Relaxed structures: Rb2PdAgF6

A uniaxial stress strained Rb2PdAgF6 along [001]. Positive strain is tensile. The atoms and the rest of the lattice relaxed, so that the only stress is the imposed one.

Rb2PdAgF6 (I4/mmm), -1% uniaxial strain along [001], relaxed in PBEsol:
{"group": "I4/mmm", "cell": {"a": 6.127, "c": 8.585}, "sites": [["Ag", "2b", 0, 0, 0.5], ["F", "4e", 0, 0, 0.2453], ["F", "8h", 0.2345, 0.2345, 0], ["Pd", "2a", 0, 0, 0], ["Rb", "4d", 0, 0.5, 0.25]]}

Rb2PdAgF6 (I4/mmm), -2% uniaxial strain along [001], relaxed in PBEsol:
{"group": "I4/mmm", "cell": {"a": 6.138, "c": 8.498}, "sites": [["Ag", "2b", 0, 0, 0.5], ["F", "4e", 0, 0, 0.2379], ["F", "8h", 0.2386, 0.2386, 0], ["Pd", "2a", 0, 0, 0], ["Rb", "4d", 0, 0.5, 0.25]]}

Rb2PdAgF6 (I4/mmm), -3% uniaxial strain along [001], relaxed in PBEsol (doubtful):
{"group": "I4/mmm", "cell": {"a": 6.158, "c": 8.411}, "sites": [["Ag", "2b", 0, 0, 0.5], ["F", "4e", 0, 0, 0.2386], ["F", "8h", 0.2386, 0.2386, 0], ["Pd", "2a", 0, 0, 0], ["Rb", "4d", 0, 0.5, 0.25]]}

Rb2PdAgF6 (I4/mmm), -3% uniaxial strain along [001], other dimensions held, relaxed in PBEsol:
{"group": "I4/mmm", "cell": {"a": 6.111, "c": 8.411}, "sites": [["Ag", "2b", 0, 0, 0.5], ["F", "4e", 0, 0, 0.2386], ["F", "8h", 0.2396, 0.2396, 0], ["Pd", "2a", 0, 0, 0], ["Rb", "4d", 0, 0.5, 0.25]]}
